Relaxed structures: CoNiCu

The outermost plane of Co on both faces of a (100) film of CoNiCu was replaced by Ru, Rh or Ir. The film has 12 atoms in its cell. They relaxed, at the in-plane lattice that an earlier step gave it.

A (100) film of CoNiCu, about 12 Å thick ({0001} on the underlying hexagonal axes), spin-polarized, relaxed in PBEsol (VASP):
12
Lattice="2.45 0 0 0 4.3021 0 0 0 23.2625" pbc="T T F"
Co 1.225 1.459 6.54
Ni 0 3.614 6.555
Cu 1.225 0.043 8.585
Cu 0 2.193 8.585
Ni 1.225 2.936 10.646
Co 0 0.766 10.675
Ni 1.225 1.538 12.617
Co 0 3.708 12.587
Cu 1.225 0.129 14.677
Cu 0 2.282 14.677
Ni 0 0.86 16.708
Co 1.225 3.016 16.722

A (100) film of CoNiCu, about 12 Å thick ({0001} on the underlying hexagonal axes), with Ru for the outermost Co, spin-polarized, relaxed in PBEsol (VASP):
12
Lattice="2.45 0 0 0 4.3021 0 0 0 23.1868" pbc="T T F"
Ru 1.225 1.454 6.381
Ni 0 3.608 6.474
Cu 1.225 0.038 8.543
Cu 0 2.191 8.551
Co 0 0.765 10.641
Ni 1.225 2.938 10.607
Co 0 3.709 12.546
Ni 1.225 1.536 12.58
Cu 1.225 0.134 14.644
Cu 0 2.283 14.636
Ni 0 0.866 16.713
Ru 1.225 3.02 16.805

A (100) film of CoNiCu, about 12 Å thick ({0001} on the underlying hexagonal axes), with Rh for the outermost Co, spin-polarized, relaxed in PBEsol (VASP):
12
Lattice="2.45 0 0 0 4.3021 0 0 0 23.1868" pbc="T T F"
Rh 1.225 1.467 6.387
Ni 0 3.618 6.489
Cu 1.225 0.043 8.549
Cu 0 2.197 8.549
Co 0 0.766 10.641
Ni 1.225 2.937 10.608
Co 0 3.709 12.546
Ni 1.225 1.537 12.579
Cu 1.225 0.129 14.638
Cu 0 2.277 14.638
Ni 0 0.856 16.698
Rh 1.225 3.007 16.799

A (100) film of CoNiCu, about 12 Å thick ({0001} on the underlying hexagonal axes), with Ir for the outermost Co, spin-polarized, relaxed in PBEsol (VASP):
12
Lattice="2.45 0 0 0 4.3021 0 0 0 23.1868" pbc="T T F"
Ir 1.225 1.455 6.38
Ni 0 3.607 6.449
Cu 1.225 0.039 8.55
Cu 0 2.201 8.55
Co 0 0.765 10.642
Ni 1.225 2.936 10.609
Co 0 3.71 12.545
Ni 1.225 1.539 12.578
Cu 1.225 0.133 14.637
Cu 0 2.274 14.636
Ni 0 0.867 16.738
Ir 1.225 3.019 16.806
